Crystal record: HfNb3S8 (P-3m1)

This crystal was modelled from HfS2 (P-3m1) by replacing 75% of the Hf by Nb in an ordered pattern.

How was it computed?
PBE+D3(BJ): plane-wave DFT (GPAW), gave the structure

Computing times, on virtual CPUs of a shared server
Method | k-points | One run
PBE+D3(BJ) (GPAW) | 6×6×6 | 2.2 min on 6 CPUs
One run is the wall time to compute the 12-atom cell from scratch, at fixed geometry with those k-points, plus any analysis of its bands, orbitals and charges, which differs between methods.

The density of states is a broadened average over interpolated bands, and can be 20% or more from the value at the Fermi level itself. The formation energy's elemental references include the S8 molecule.

Where are the atoms?
{"space_group": "P-3m1 (No. 164)", "abc_angstrom": [6.771, 6.771, 5.727], "angles": [90, 90, 120], "sites": [["S", "6i", 0.1697, 0.3395, 0.2683], ["S", "2d", 0.6667, 0.3333, 0.2666], ["Nb", "3e", 0, 0.5, 0], ["Hf", "1a", 0, 0, 0]]}

What does the calculation predict?
Method | Formation energy (eV/atom) | Volume per atom (Å³) | Density of states within 0.4 eV of E_F (states/eV per atom)
PBE+D3(BJ) | −1.265 | 18.95 | 0.46

It has no band gap in PBE+D3(BJ), and the states at the Fermi level are mainly Nb d and S p.